Relaxed structures: HfZrGe2O8

Biaxial strain was applied to HfZrGe2O8 in the (001) plane. Positive strain is tensile. The atoms and the rest of the lattice relaxed, so that the only stress is the imposed one.

HfZrGe2O8 (I-4), -1.5% biaxial strain in the (001) plane, relaxed in PBEsol (Quantum ESPRESSO):
{"group": "I-4", "cell": {"a": 4.787, "c": 10.64}, "sites": [["Ge", "2a", 0, 0, 0], ["Ge", "2c", 0, 0.5, 0.25], ["Hf", "2b", 0, 0, 0.5], ["O", "8g", 0.175, 0.7675, 0.3336], ["O", "8g", 0.1769, 0.2672, 0.9173], ["Zr", "2d", 0, 0.5, 0.75]]}

HfZrGe2O8 (I-4), -0.75% biaxial strain in the (001) plane, relaxed in PBEsol (Quantum ESPRESSO):
{"group": "I-4", "cell": {"a": 4.823, "c": 10.571}, "sites": [["Ge", "2a", 0, 0, 0], ["Ge", "2c", 0, 0.5, 0.25], ["Hf", "2b", 0, 0, 0.5], ["O", "8g", 0.1741, 0.7678, 0.3335], ["O", "8g", 0.1761, 0.2675, 0.9174], ["Zr", "2d", 0, 0.5, 0.75]]}

HfZrGe2O8 (I-4), +0.75% biaxial strain in the (001) plane, relaxed in PBEsol (Quantum ESPRESSO):
{"group": "I-4", "cell": {"a": 4.896, "c": 10.439}, "sites": [["Ge", "2a", 0, 0, 0], ["Ge", "2c", 0, 0.5, 0.25], ["Hf", "2b", 0, 0, 0.5], ["O", "8g", 0.172, 0.7685, 0.3332], ["O", "8g", 0.1742, 0.2681, 0.9176], ["Zr", "2d", 0, 0.5, 0.75]]}

HfZrGe2O8 (I-4), +1.5% biaxial strain in the (001) plane, relaxed in PBEsol (Quantum ESPRESSO):
{"group": "I-4", "cell": {"a": 4.933, "c": 10.377}, "sites": [["Ge", "2a", 0, 0, 0], ["Ge", "2c", 0, 0.5, 0.25], ["Hf", "2b", 0, 0, 0.5], ["O", "8g", 0.1708, 0.7689, 0.3331], ["O", "8g", 0.1729, 0.2684, 0.9177], ["Zr", "2d", 0, 0.5, 0.75]]}

HfZrGe2O8 (I-4), +1.5% biaxial strain in the (001) plane, other dimensions held, relaxed in PBEsol (Quantum ESPRESSO):
{"group": "I-4", "cell": {"a": 4.933, "c": 10.504}, "sites": [["Ge", "2a", 0, 0, 0], ["Ge", "2c", 0, 0.5, 0.25], ["Hf", "2b", 0, 0, 0.5], ["O", "8g", 0.1713, 0.7691, 0.3324], ["O", "8g", 0.1735, 0.2687, 0.9184], ["Zr", "2d", 0, 0.5, 0.75]]}
